Relaxed structures: GaBNP

In GaBNP at 1 GPa, every P atom was replaced by As or Sb. Each began in the structure of GaBNP, and the atoms and the lattice relaxed at 1 GPa within its symmetry.

GaBNAs (P-6m2), at 1 GPa, relaxed in PBE+D3(BJ) (VASP) (doubtful):
{"group": "P-6m2", "cell": {"a": 3.287, "c": 6.868}, "sites": [["As", "1d", "1/3", "2/3", 0.5], ["B", "1b", 0, 0, 0.5], ["Ga", "1e", "2/3", "1/3", 0], ["N", "1a", 0, 0, 0]]}

GaBNSb (P-6m2), at 1 GPa, relaxed in PBE+D3(BJ) (VASP):
{"group": "P-6m2", "cell": {"a": 3.502, "c": 7.045}, "sites": [["B", "1b", 0, 0, 0.5], ["Ga", "1e", "2/3", "1/3", 0], ["N", "1a", 0, 0, 0], ["Sb", "1d", "1/3", "2/3", 0.5]]}
